Relaxed structures from a DFT study of N on O's site in HfO2 (Pca21)

They can include metastable forms and reference structures, such as a clean host or a free molecule. Learned potentials proposed many of the starting structures, and made any amorphous part.

A periodic cell (Hf32NO63, charge +3), relaxed in r2SCAN:
96
Lattice="10.4923 0 0 5.2462 -10.0601 0 5.2462 0 -10.1175" pbc="T T T"
Hf 15.86 -3.891 -10.115
O 6.561 -0.153 -8.951
O 14.563 -9.896 -8.897
O 19.772 -9.854 -8.892
O 11.816 -5.239 -8.893
O 14.485 -5.021 -8.857
O 9.207 -4.753 -8.871
O 11.916 -0.176 -8.879
O 17.151 -5.229 -8.843
O 8.717 -7.239 -8.362
O 13.806 -2.211 -8.357
O 16.374 -7.856 -8.349
O 5.904 -2.884 -8.31
O 11.171 -2.879 -8.35
O 8.496 -2.053 -8.266
O 13.24 -7.273 -8.179
Hf 13.042 -9.283 -7.638
Hf 18.168 -8.873 -7.611
Hf 12.912 -3.874 -7.613
Hf 7.668 -3.802 -7.613
Hf 5.013 -1.198 -7.615
Hf 10.377 -1.213 -7.584
N 11.949 -7.501 -7.496
Hf 15.653 -6.151 -7.517
Hf 10.231 -6.031 -7.537
O 9.049 -9.865 -6.364
O 6.447 -0.2 -6.371
O 11.697 -0.158 -6.355
O 14.36 -9.93 -6.289
O 6.465 -5.187 -6.327
O 11.708 -5.157 -6.303
O 9.067 -4.824 -6.327
O 14.342 -4.797 -6.34
O 12.362 -7.76 -6.116
O 7.126 -7.839 -5.842
O 9.781 -7.213 -5.824
O 14.987 -7.206 -5.824
O 7.154 -2.859 -5.783
O 12.396 -2.826 -5.843
O 9.794 -2.195 -5.791
O 4.535 -2.139 -5.789
Hf 10.577 -8.93 -5.074
Hf 15.904 -8.881 -5.06
Hf 5.417 -3.81 -5.052
Hf 13.258 -1.178 -5.076
Hf 8.037 -6.213 -5.034
Hf 13.323 -6.091 -5.048
Hf 10.671 -3.838 -5.028
Hf 8.05 -1.225 -5.026
O 6.643 -0.17 -3.854
O 9.269 -9.871 -3.825
O 14.519 -9.884 -3.807
O 6.65 -5.224 -3.812
O 11.925 -5.206 -3.78
O 9.296 -4.869 -3.799
O 14.525 -4.838 -3.814
O 11.901 -0.175 -3.834
O 11.216 -7.86 -3.376
O 5.948 -7.897 -3.262
O 8.569 -7.224 -3.259
O 13.822 -7.231 -3.349
O 5.952 -2.853 -3.26
O 11.216 -2.857 -3.268
O 3.315 -2.177 -3.268
O 8.574 -2.206 -3.272
Hf 12.917 -8.885 -2.583
Hf 5.055 -6.226 -2.557
Hf 10.307 -1.21 -2.579
Hf 7.684 -8.897 -2.537
Hf 10.319 -6.217 -2.529
Hf 7.688 -3.88 -2.549
Hf 12.938 -3.85 -2.51
Hf 5.056 -1.182 -2.55
O 9.061 -9.888 -1.296
O 14.3 -9.903 -1.317
O 6.446 -5.254 -1.299
O 11.665 -5.23 -1.256
O 3.82 -4.883 -1.285
O 9.051 -4.849 -1.278
O 1.198 -0.243 -1.342
O 6.448 -0.201 -1.309
O 12.368 -7.869 -0.788
O 4.507 -7.246 -0.762
O 4.498 -2.194 -0.75
O 7.073 -7.93 -0.684
O 9.693 -7.239 -0.716
O 1.889 -2.894 -0.7
O 7.13 -2.885 -0.743
O 9.769 -2.188 -0.743
Hf 5.309 -9.018 -0.193
Hf 7.942 -6.194 -0.087
Hf 2.785 -1.212 -0.064
Hf 10.665 -8.896 -0.048
Hf 13.272 -6.203 -0.016
Hf 5.39 -3.875 -0.042
Hf 8.006 -1.215 -0.032

A periodic cell (Hf32NO63, charge +2, atomic moments summing to 0.7 μB), relaxed in r2SCAN:
96
Lattice="10.4923 0 0 5.2462 -10.0601 0 5.2462 0 -10.1175" pbc="T T T"
O 14.632 -9.934 -8.897
O 19.837 -9.838 -8.879
O 17.138 -5.22 -8.857
O 14.506 -4.859 -8.859
O 9.212 -4.752 -8.876
O 11.963 -0.177 -8.872
O 6.661 -0.053 -8.933
O 11.853 -5.291 -8.842
O 16.508 -7.852 -8.357
O 13.867 -7.278 -8.393
O 8.742 -7.225 -8.327
O 11.201 -2.89 -8.339
O 5.951 -2.816 -8.345
O 13.831 -2.158 -8.319
O 8.55 -2.101 -8.275
Hf 13.158 -9.046 -7.687
Hf 18.202 -8.866 -7.606
Hf 15.573 -6.201 -7.597
Hf 12.945 -3.852 -7.611
Hf 7.655 -3.813 -7.614
Hf 5.089 -1.152 -7.588
Hf 10.394 -1.213 -7.582
Hf 10.213 -6.002 -7.486
N 11.585 -7.669 -7.301
O 6.512 -0.154 -6.36
O 11.727 -0.158 -6.353
O 14.384 -9.883 -6.321
O 9.092 -9.84 -6.343
O 6.44 -5.197 -6.333
O 11.709 -5.142 -6.287
O 9.052 -4.784 -6.309
O 14.337 -4.798 -6.335
O 12.31 -7.739 -6.107
O 7.138 -7.85 -5.812
O 14.962 -7.215 -5.817
O 7.157 -2.841 -5.794
O 12.41 -2.815 -5.821
O 9.806 -2.155 -5.774
O 4.561 -2.124 -5.786
O 9.754 -7.152 -5.687
Hf 10.584 -8.92 -5.06
Hf 15.926 -8.872 -5.061
Hf 5.433 -3.815 -5.064
Hf 8.042 -1.177 -5.067
Hf 13.282 -1.165 -5.074
Hf 8.012 -6.192 -5.028
Hf 13.333 -6.068 -5.035
Hf 10.671 -3.813 -5.016
O 9.276 -9.852 -3.804
O 14.515 -9.861 -3.821
O 6.644 -5.205 -3.792
O 11.927 -5.183 -3.781
O 9.284 -4.832 -3.792
O 14.529 -4.824 -3.814
O 6.645 -0.163 -3.841
O 11.908 -0.168 -3.831
O 11.234 -7.854 -3.356
O 13.828 -7.204 -3.325
O 5.961 -2.848 -3.253
O 11.219 -2.844 -3.251
O 3.327 -2.161 -3.268
O 8.571 -2.178 -3.276
O 5.949 -7.894 -3.239
O 8.551 -7.189 -3.221
Hf 12.933 -8.872 -2.573
Hf 10.328 -6.198 -2.55
Hf 10.304 -1.187 -2.585
Hf 7.704 -8.886 -2.527
Hf 5.078 -6.208 -2.533
Hf 7.703 -3.863 -2.528
Hf 12.955 -3.836 -2.504
Hf 5.073 -1.179 -2.537
O 9.072 -9.884 -1.277
O 14.324 -9.885 -1.311
O 6.464 -5.235 -1.275
O 11.697 -5.218 -1.268
O 3.835 -4.878 -1.283
O 9.085 -4.843 -1.27
O 1.21 -0.236 -1.334
O 6.461 -0.185 -1.298
O 12.422 -7.873 -0.771
O 9.78 -7.227 -0.778
O 9.788 -2.172 -0.752
O 7.114 -7.921 -0.661
O 4.543 -7.228 -0.735
O 1.922 -2.874 -0.707
O 7.16 -2.87 -0.716
O 4.529 -2.201 -0.749
Hf 5.356 -9 -0.186
Hf 10.702 -8.877 -0.034
Hf 8.049 -6.224 -0.022
Hf 13.29 -6.198 -0.004
Hf 5.417 -3.884 -0.028
Hf 10.647 -3.865 -0.016
Hf 2.816 -1.202 -0.023
Hf 8.043 -1.2 -0.013

A periodic cell (Hf32NO63, charge +2, atomic moments summing to 0.8 μB), relaxed in r2SCAN:
96
Lattice="10.4923 0 0 5.2462 -10.0601 0 5.2462 0 -10.1175" pbc="T T T"
Hf 18.541 -6.198 -10.116
Hf 15.904 -3.869 -10.087
O 11.88 -5.139 -8.895
O 6.617 -0.191 -8.864
O 14.534 -9.832 -8.801
O 19.799 -9.844 -8.841
O 17.2 -5.204 -8.817
O 14.517 -5.074 -8.838
O 9.253 -4.76 -8.845
O 11.924 -0.166 -8.84
O 12.941 -7.349 -8.413
O 16.395 -7.842 -8.331
O 8.682 -7.222 -8.328
O 5.923 -2.897 -8.27
O 11.197 -2.846 -8.3
O 13.831 -2.218 -8.341
O 8.547 -2.092 -8.261
N 11.617 -7.676 -8.223
Hf 18.192 -8.875 -7.575
Hf 10.248 -6.046 -7.563
Hf 12.947 -3.871 -7.568
Hf 7.708 -3.791 -7.565
Hf 5.037 -1.196 -7.584
Hf 10.366 -1.191 -7.553
Hf 12.982 -9.185 -7.45
Hf 15.718 -6.131 -7.5
O 9.068 -9.875 -6.328
O 6.491 -5.182 -6.288
O 11.726 -5.236 -6.323
O 14.353 -4.853 -6.321
O 9.083 -4.824 -6.306
O 6.443 -0.255 -6.307
O 11.714 -0.17 -6.314
O 14.367 -9.97 -6.227
O 14.97 -7.278 -5.923
O 7.134 -7.836 -5.82
O 9.796 -7.207 -5.815
O 12.421 -2.862 -5.789
O 4.53 -2.175 -5.782
O 9.807 -2.216 -5.758
O 12.434 -7.969 -5.72
O 7.172 -2.867 -5.735
Hf 13.29 -6.235 -5.056
Hf 10.665 -8.878 -5.036
Hf 15.912 -8.897 -5.041
Hf 8.064 -6.209 -5.02
Hf 10.696 -3.866 -5.023
Hf 5.406 -3.83 -5.018
Hf 8.063 -1.239 -4.965
Hf 13.294 -1.179 -5.038
O 9.291 -9.878 -3.788
O 14.552 -9.888 -3.752
O 6.667 -5.218 -3.791
O 11.929 -5.238 -3.776
O 9.306 -4.857 -3.781
O 14.538 -4.867 -3.793
O 6.668 -0.194 -3.781
O 11.918 -0.189 -3.794
O 5.967 -7.875 -3.297
O 13.848 -7.231 -3.279
O 11.194 -7.89 -3.234
O 8.591 -7.206 -3.247
O 11.225 -2.869 -3.244
O 5.96 -2.844 -3.24
O 3.343 -2.189 -3.24
O 8.604 -2.189 -3.21
Hf 7.705 -8.887 -2.533
Hf 12.94 -8.89 -2.531
Hf 5.072 -6.22 -2.534
Hf 10.338 -6.209 -2.5
Hf 7.695 -3.857 -2.538
Hf 12.957 -3.867 -2.509
Hf 5.079 -1.157 -2.515
Hf 10.348 -1.2 -2.519
O 14.336 -9.873 -1.253
O 6.453 -5.202 -1.289
O 3.84 -4.853 -1.257
O 9.08 -4.802 -1.264
O 1.219 -0.203 -1.279
O 6.464 -0.185 -1.256
O 9.074 -9.861 -1.248
O 11.692 -5.219 -1.233
O 7.088 -7.869 -0.788
O 12.392 -7.864 -0.73
O 4.535 -7.222 -0.722
O 9.709 -7.209 -0.682
O 1.908 -2.865 -0.69
O 7.153 -2.848 -0.732
O 9.8 -2.167 -0.691
O 4.527 -2.147 -0.699
Hf 5.38 -8.961 -0.096
Hf 7.951 -6.141 -0.122
Hf 10.665 -8.875 -0.003
Hf 5.414 -3.825 -0.004
Hf 2.797 -1.177 -0.001
Hf 8.031 -1.183 0.001

A periodic cell (Hf32NO63, charge +1), relaxed in r2SCAN:
96
Lattice="10.4923 0 0 5.2462 -10.0601 0 5.2462 0 -10.1175" pbc="T T T"
Hf 18.542 -6.212 -10.116
Hf 13.234 -1.213 -10.105
Hf 13.37 -6.074 -9.968
O 12.203 -7.857 -9.684
O 14.506 -9.849 -8.885
O 17.179 -5.209 -8.853
O 9.286 -4.815 -8.855
O 6.586 -0.289 -8.897
O 11.879 -0.171 -8.875
O 19.708 -9.899 -8.846
O 11.904 -5.156 -8.811
O 14.553 -4.809 -8.841
N 11.256 -7.823 -8.499
O 16.449 -7.874 -8.328
O 8.59 -7.207 -8.323
O 5.944 -2.89 -8.292
O 11.2 -2.822 -8.336
O 8.565 -2.152 -8.324
O 13.809 -2.172 -8.3
O 13.88 -7.095 -8.122
Hf 12.954 -8.877 -7.673
Hf 18.177 -8.879 -7.585
Hf 10.311 -6.123 -7.587
Hf 7.698 -3.83 -7.575
Hf 5.088 -1.185 -7.597
Hf 10.312 -1.162 -7.599
Hf 15.621 -6.191 -7.537
Hf 12.939 -3.826 -7.539
O 9.098 -9.872 -6.351
O 6.478 -0.17 -6.369
O 11.707 -0.182 -6.355
O 14.338 -9.844 -6.339
O 6.493 -5.208 -6.295
O 11.69 -5.199 -6.306
O 9.076 -4.82 -6.307
O 14.343 -4.819 -6.308
O 7.177 -7.907 -5.761
O 12.419 -7.884 -5.802
O 9.793 -7.213 -5.84
O 12.396 -2.859 -5.77
O 7.163 -2.837 -5.776
O 4.559 -2.181 -5.784
O 9.793 -2.167 -5.799
O 15.097 -7.165 -5.703
Hf 10.701 -8.875 -5.104
Hf 15.899 -8.896 -5.063
Hf 8.055 -6.217 -5.056
Hf 13.299 -6.212 -5.072
Hf 8.058 -1.16 -5.079
Hf 13.315 -1.198 -5.116
Hf 5.429 -3.864 -5.045
Hf 10.653 -3.852 -5.035
O 11.909 -0.248 -3.863
O 9.294 -9.898 -3.848
O 14.545 -9.886 -3.793
O 6.673 -5.236 -3.785
O 11.917 -5.23 -3.789
O 9.296 -4.886 -3.783
O 14.536 -4.844 -3.785
O 6.665 -0.197 -3.818
O 11.18 -7.894 -3.268
O 8.578 -7.239 -3.256
O 13.828 -7.224 -3.275
O 3.328 -2.178 -3.273
O 8.593 -2.204 -3.268
O 6.006 -7.923 -3.19
O 5.962 -2.882 -3.228
O 11.194 -2.874 -3.234
Hf 7.762 -9.013 -2.714
Hf 12.92 -8.886 -2.55
Hf 5.076 -6.231 -2.542
Hf 10.317 -6.217 -2.513
Hf 7.714 -3.888 -2.532
Hf 12.957 -3.87 -2.541
Hf 5.077 -1.207 -2.54
Hf 10.307 -1.196 -2.526
O 9.034 -9.856 -1.303
O 14.232 -9.929 -1.284
O 11.712 -5.232 -1.256
O 3.853 -4.855 -1.26
O 9.127 -4.802 -1.252
O 6.411 -0.193 -1.279
O 1.217 -0.01 -1.331
O 6.506 -5.32 -1.23
O 12.352 -7.861 -0.755
O 4.523 -7.262 -0.784
O 1.911 -2.821 -0.757
O 9.613 -7.257 -0.719
O 7.171 -2.899 -0.738
O 4.542 -2.17 -0.729
O 9.812 -2.127 -0.691
Hf 5.242 -8.992 -0.013
Hf 10.661 -8.889 -0.011
Hf 5.426 -3.86 -0.011
Hf 10.7 -3.835 -0.006
Hf 2.784 -1.161 -0.007

A periodic cell (Hf64NO127, charge -1), relaxed in r2SCAN:
192
Lattice="0 10.0601 10.1175 0 10.0601 -10.1175 -10.4923 10.0601 0" pbc="T T T"
O -1.228 10.236 -8.865
O -3.833 14.906 -8.852
O -6.449 15.273 -8.853
O -9.077 19.861 -8.853
O -1.954 12.929 -8.3
O -7.154 17.932 -8.31
Hf -0.164 8.897 -7.595
Hf -2.79 11.234 -7.59
Hf -5.417 13.914 -7.585
Hf -8.039 16.265 -7.579
O -1.41 10.249 -6.329
O -4.042 14.903 -6.324
O -6.66 15.272 -6.321
O -9.275 19.915 -6.314
O -0.703 7.885 -5.775
O -3.323 12.234 -5.774
O -5.947 12.914 -5.78
O -8.569 17.259 -5.772
O -3.331 17.268 -5.773
O -5.953 17.939 -5.777
O -0.701 12.933 -5.742
O -8.546 22.274 -5.721
Hf -2.441 8.889 -5.058
Hf -5.066 11.237 -5.057
Hf -7.694 13.914 -5.053
Hf -2.444 13.922 -5.053
Hf -10.314 16.267 -5.052
Hf -5.07 16.264 -5.053
Hf -7.694 18.955 -5.059
Hf -10.31 21.297 -5.068
O -1.203 5.215 -3.796
O -3.823 9.874 -3.796
O -6.444 10.24 -3.803
O -1.201 10.249 -3.798
O -9.067 14.905 -3.792
O -3.827 14.906 -3.791
O -6.448 15.277 -3.788
O -1.201 15.278 -3.783
O -9.075 19.931 -3.79
O -3.829 19.932 -3.796
O -6.452 20.308 -3.789
O -9.075 24.963 -3.79
O -7.153 12.909 -3.263
O -1.915 7.888 -3.247
O -4.538 12.232 -3.247
O -1.921 12.921 -3.235
O -9.788 17.263 -3.246
O -4.541 17.264 -3.244
O -7.162 17.944 -3.245
O -1.916 17.944 -3.248
O -9.792 22.288 -3.235
O -7.166 22.984 -3.232
Hf -0.173 3.851 -2.523
Hf -2.793 6.204 -2.522
Hf -5.414 8.887 -2.526
Hf -0.167 8.887 -2.527
Hf -8.044 11.229 -2.533
Hf -2.793 11.236 -2.524
Hf -5.424 13.909 -2.517
Hf -0.173 13.914 -2.521
Hf -8.044 16.263 -2.516
Hf -2.793 16.266 -2.521
Hf -5.421 18.945 -2.524
Hf -8.045 21.295 -2.526
O -1.421 5.221 -1.268
O -4.036 9.872 -1.266
O -6.652 10.249 -1.276
O -1.415 10.247 -1.267
O -9.301 14.908 -1.261
O -4.045 14.903 -1.262
O -6.676 15.264 -1.254
O -1.42 15.274 -1.26
O -9.288 19.936 -1.264
O -4.053 19.934 -1.264
O -6.668 20.305 -1.264
O -9.288 24.961 -1.262
O -8.562 12.249 -0.777
O -0.73 2.848 -0.748
O -3.326 7.207 -0.719
O -5.948 7.883 -0.727
O -0.705 7.89 -0.716
O -3.324 12.233 -0.718
O -5.945 12.913 -0.715
O -0.702 12.915 -0.712
O -8.577 17.273 -0.724
O -3.33 17.261 -0.719
O -5.953 17.942 -0.717
O -0.704 17.938 -0.715
O -8.573 22.294 -0.714
O -3.336 22.294 -0.718
O -5.952 22.978 -0.715
O -8.572 27.315 -0.71
Hf -2.447 3.858 0.008
Hf -5.072 6.209 0.01
Hf -7.695 8.891 -0.003
Hf -2.449 8.886 0.006
Hf -5.073 11.231 0.007
Hf -7.708 13.896 0.035
Hf -2.447 13.914 0.007
Hf -10.319 16.264 0.014
Hf -5.074 16.262 0.01
Hf -7.699 18.947 0.004
Hf -2.449 18.95 0.003
Hf -10.316 21.294 0.006
Hf -5.077 21.295 0.004
Hf -7.694 23.978 0.005
Hf -10.32 26.323 0.01
Hf -10.289 11.282 0.061
O -1.203 5.215 1.258
O -3.827 9.874 1.264
O -6.452 10.24 1.253
O -1.204 10.246 1.263
O -3.82 14.905 1.266
O -9.046 14.955 1.261
O -6.434 15.283 1.274
O -1.202 15.272 1.267
O -9.073 19.937 1.262
O -3.837 19.931 1.262
O -6.453 20.307 1.264
O -9.071 24.959 1.267
O -4.535 7.205 1.812
O -1.914 7.886 1.812
N -9.752 12.242 1.802
O -4.523 12.234 1.809
O -7.108 12.919 1.812
O -1.911 12.915 1.811
O -9.782 17.28 1.817
O -4.536 17.266 1.814
O -1.91 17.942 1.811
O -7.158 17.953 1.81
O -9.785 22.293 1.812
O -4.55 22.287 1.814
O -7.163 22.976 1.811
O -9.793 27.304 1.828
Hf -0.149 3.818 2.529
Hf -2.787 6.199 2.537
Hf -5.425 8.89 2.533
Hf -0.17 8.888 2.537
Hf -2.792 11.231 2.533
Hf -8.092 11.257 2.52
Hf -5.407 13.916 2.537
Hf -0.168 13.915 2.535
Hf -8.032 16.27 2.541
Hf -2.789 16.268 2.535
Hf -5.414 18.949 2.533
Hf -8.039 21.294 2.532
O -1.43 5.245 3.82
O -4.03 9.87 3.791
O -6.634 10.237 3.807
O -1.413 10.247 3.794
O -9.272 14.901 3.799
O -4.028 14.908 3.8
O -6.651 15.282 3.798
O -1.412 15.278 3.793
O -9.28 19.934 3.789
O -4.035 19.933 3.793
O -6.659 20.306 3.79
O -9.286 24.96 3.798
O -0.701 7.892 4.343
O -3.327 12.234 4.335
O -0.706 12.915 4.336
O -8.574 17.266 4.347
O -3.325 17.267 4.343
O -5.949 17.945 4.339
O -8.571 22.295 4.334
O -5.938 12.925 4.353
Hf -2.445 8.884 5.067
Hf -5.074 11.23 5.061
Hf -7.688 13.92 5.068
Hf -2.447 13.914 5.063
Hf -10.322 16.259 5.062
Hf -5.07 16.264 5.064
Hf -7.693 18.946 5.063
Hf -10.318 21.294 5.058
O -1.201 10.248 6.319
O -3.825 14.905 6.325
O -6.447 15.279 6.326
O -9.075 19.933 6.314
O -9.784 22.299 6.847
O -4.547 12.235 6.874
O -1.921 12.914 6.86
O -9.787 17.264 6.878
O -4.536 17.266 6.868
O -7.162 17.947 6.87
Hf -0.168 8.896 7.607
Hf -2.796 11.233 7.594
Hf -5.418 13.916 7.596
Hf -8.044 16.267 7.596
O -1.447 10.215 8.831
O -9.268 19.93 8.85
O -4.043 14.907 8.854
O -6.665 15.277 8.855

A periodic cell (Hf64NO127, charge +1), relaxed in r2SCAN:
192
Lattice="0 10.0601 10.1175 0 10.0601 -10.1175 -10.4923 10.0601 0" pbc="T T T"
O -1.175 10.282 -8.856
O -6.448 15.278 -8.855
O -9.102 19.873 -8.854
O -3.821 14.893 -8.848
O -1.806 12.886 -8.328
O -7.169 17.955 -8.294
Hf -0.192 8.869 -7.597
Hf -2.776 11.234 -7.583
Hf -5.413 13.918 -7.584
Hf -8.043 16.254 -7.584
O -1.411 10.246 -6.324
O -4.03 14.901 -6.318
O -6.663 15.264 -6.328
O -9.31 19.888 -6.305
O -6.647 20.231 -6.258
O -0.723 7.872 -5.795
O -3.319 12.24 -5.78
O -5.95 12.909 -5.787
O -0.695 12.934 -5.786
O -8.571 17.242 -5.765
O -3.336 17.273 -5.782
O -5.95 17.909 -5.768
O -8.556 22.229 -5.704
Hf -5.071 11.238 -5.056
Hf -7.698 13.911 -5.06
Hf -10.325 16.261 -5.062
Hf -2.446 8.898 -5.046
Hf -2.447 13.921 -5.043
Hf -5.068 16.244 -5.045
Hf -7.693 18.89 -4.991
Hf -10.326 21.315 -5.034
O -1.2 5.211 -3.793
O -3.834 9.879 -3.793
O -6.456 10.245 -3.8
O -1.21 10.25 -3.791
O -9.078 14.903 -3.803
O -3.829 14.898 -3.777
O -6.454 15.272 -3.791
O -1.207 15.28 -3.788
O -9.077 19.93 -3.784
O -3.829 19.941 -3.792
O -6.444 20.297 -3.766
O -9.077 24.959 -3.801
O -7.162 12.919 -3.26
O -9.786 17.279 -3.265
O -7.148 22.969 -3.265
O -1.916 7.886 -3.249
O -4.552 12.238 -3.24
O -1.92 12.915 -3.248
O -4.539 17.266 -3.245
O -7.15 17.941 -3.225
O -1.925 17.945 -3.242
O -9.796 22.293 -3.228
Hf -8.047 11.231 -2.561
Hf -0.175 3.835 -2.542
Hf -2.787 6.211 -2.516
Hf -5.422 8.895 -2.521
Hf -0.178 8.899 -2.524
Hf -2.805 11.237 -2.521
Hf -5.432 13.913 -2.511
Hf -0.177 13.92 -2.519
Hf -8.058 16.272 -2.541
Hf -2.806 16.267 -2.512
Hf -5.405 18.946 -2.501
Hf -8.04 21.295 -2.525
O -1.414 5.219 -1.263
O -4.05 9.878 -1.263
O -6.674 10.247 -1.261
O -1.427 10.265 -1.266
O -9.307 14.923 -1.287
O -6.679 15.313 -1.266
O -1.426 15.278 -1.26
O -9.29 19.943 -1.265
O -4.036 19.943 -1.261
O -6.666 20.306 -1.254
O -9.289 24.966 -1.269
O -4.064 14.904 -1.238
O -8.629 12.265 -0.859
O -0.725 2.84 -0.762
O -3.331 7.209 -0.714
O -5.954 7.887 -0.71
O -0.721 7.919 -0.715
O -3.369 12.248 -0.713
O -6.033 12.914 -0.696
O -0.722 12.924 -0.708
O -8.594 17.283 -0.742
O -3.349 17.265 -0.703
O -5.947 17.943 -0.705
O -0.711 17.942 -0.717
O -8.578 22.301 -0.722
O -3.334 22.301 -0.727
O -5.951 22.974 -0.726
O -8.576 27.319 -0.72
Hf -7.812 13.961 -0.1
Hf -2.439 3.856 -0.004
Hf -5.068 6.199 0.001
Hf -7.698 8.865 -0.005
Hf -2.466 8.906 0.004
Hf -10.284 11.241 -0.038
Hf -5.107 11.243 -0.007
Hf -2.456 13.918 0.007
Hf -10.335 16.309 0.006
Hf -5.091 16.254 0.029
Hf -7.698 18.948 0
Hf -2.45 18.954 -0.013
Hf -10.324 21.3 0.001
Hf -5.072 21.301 0.011
Hf -7.695 23.975 0.002
Hf -10.318 26.319 0.004
O -9.089 15.024 1.223
O -1.228 5.252 1.261
O -3.857 9.898 1.27
O -6.481 10.261 1.3
O -1.222 10.263 1.26
O -3.798 14.927 1.294
O -6.46 15.067 1.271
O -1.199 15.28 1.267
O -9.072 19.942 1.259
O -3.815 19.931 1.267
O -6.443 20.296 1.271
O -9.07 24.957 1.259
N -9.488 12.409 1.733
O -7.991 12.784 1.666
O -4.544 7.199 1.809
O -1.936 7.908 1.815
O -4.67 12.265 1.8
O -1.958 12.921 1.816
O -4.56 17.234 1.838
O -9.798 17.303 1.824
O -7.139 17.901 1.778
O -1.926 17.967 1.796
O -9.794 22.296 1.81
O -4.501 22.306 1.804
O -7.147 22.967 1.798
O -9.795 27.303 1.823
Hf -0.185 3.941 2.541
Hf -2.803 6.217 2.532
Hf -0.187 8.907 2.533
Hf -2.823 11.24 2.535
Hf -0.178 13.914 2.53
Hf -8.046 16.276 2.543
Hf -2.764 16.296 2.545
Hf -5.411 18.95 2.538
Hf -8.042 21.296 2.531
Hf -5.413 8.86 2.551
Hf -8.054 11.007 2.633
Hf -5.293 13.995 2.614
O -1.414 5.249 3.807
O -4.053 9.885 3.802
O -1.448 10.263 3.784
O -9.266 14.901 3.792
O -4.014 14.939 3.824
O -6.638 15.28 3.791
O -1.416 15.278 3.797
O -9.293 19.935 3.786
O -4.037 19.943 3.789
O -6.666 20.302 3.788
O -9.292 24.955 3.785
O -6.014 12.867 4.226
O -3.381 12.277 4.305
O -0.722 12.913 4.329
O -8.576 17.262 4.339
O -3.334 17.284 4.344
O -5.957 17.956 4.341
O -8.576 22.293 4.327
O -0.706 7.905 4.354
Hf -10.329 21.292 5.045
Hf -2.453 8.887 5.067
Hf -5.086 11.227 5.076
Hf -7.704 13.896 5.064
Hf -2.439 13.919 5.073
Hf -10.322 16.279 5.079
Hf -5.078 16.305 5.097
Hf -7.702 18.95 5.06
O -1.21 10.246 6.315
O -3.824 14.916 6.33
O -6.451 15.266 6.317
O -9.087 19.922 6.312
O -4.535 12.249 6.843
O -1.917 12.912 6.85
O -9.791 22.294 6.813
O -9.788 17.26 6.874
O -4.543 17.271 6.884
O -7.162 17.941 6.867
Hf -0.181 8.882 7.585
Hf -2.794 11.239 7.591
Hf -5.413 13.92 7.594
Hf -8.043 16.255 7.587
O -1.421 10.237 8.835
O -6.659 15.277 8.848
O -9.283 19.929 8.841
O -4.035 14.905 8.856
